Monoclinic CdHg2Zn2S5 from first principles

CdHg2Zn2S5 was built from Hg3Zn2Se5 (Cm; itself made from HgSe by substitution) by replacing Se by S, then replacing 33.3% of the Hg by Cd in an ordered pattern.

HSE06: hybrid DFT (VASP), gave the structure
r2SCAN: meta-GGA DFT (VASP), relaxed for itself
PET-OMat-S: machine-learned potential, relaxed for itself

Computing times, on virtual CPUs of a shared Intel Xeon server
Method | k-points | One run
HSE06 (VASP) | 3×3×3 | not given
r2SCAN (VASP) | 6×6×6 | not given
GLLB-SC (GPAW) | 6×6×6 | 6 min on 6 CPUs
mTASK (VASP) | 6×6×6 | not given
PET-OMat-S | n/a | under 1 s on 1 CPU
One run is the wall time to compute the 10-atom cell from scratch, at fixed geometry with those k-points, plus any analysis of its bands, orbitals and charges, which differs between methods. Semilocal runs correct the energies, forces and stresses of HSE06 (VASP) for a coarse k-mesh, and a single run's time leaves them out.

Spin-orbit coupling is left out of the properties listed below, though the crystal holds Hg. The formation energy's elemental references include the S8 molecule. The HSE06 k-mesh is coarse, which can put its gap about 0.1 eV off.

data_CdHg2Zn2S5
_symmetry_space_group_name_H-M 'Cm'
_symmetry_Int_Tables_number 8
_cell_length_a 13.429
_cell_length_b 4.022
_cell_length_c 9.905
_cell_angle_alpha 90
_cell_angle_beta 119.36
_cell_angle_gamma 90
loop_
_atom_site_label
_atom_site_fract_x
_atom_site_fract_y
_atom_site_fract_z
Zn1 0.0035 0 0.0106
Zn2 0.5952 0 0.3889
S1 0.5925 0 0.1483
S2 0.4098 0 0.3562
S3 0.1851 0 0.5233
S4 0.0042 0 0.7736
S5 0.8121 0 0.9527
Cd1 0.7984 0 0.1996
Hg1 0.3984 0 0.6066
Hg2 0.2008 0 0.7902

Method | Band gap (eV) | Formation energy (eV/atom) | Volume per atom (Å³) | Bulk modulus (GPa)
HSE06 | 1.63 | −0.597 | 23.31 | n/a
r2SCAN | 0.98 | −0.614 | 23.13 | n/a
PET-OMat-S | n/a | −0.490 | 23.87 | 57

In HSE06 the gap is direct; the valence edge is mainly S p; the conduction edge is mainly S s and Hg s. PBEsol in the program VASP disagrees on the band gap, giving 0.54 eV.

At 0 K, PET-OMat-S finds no imaginary vibration in a supercell of 80 atoms.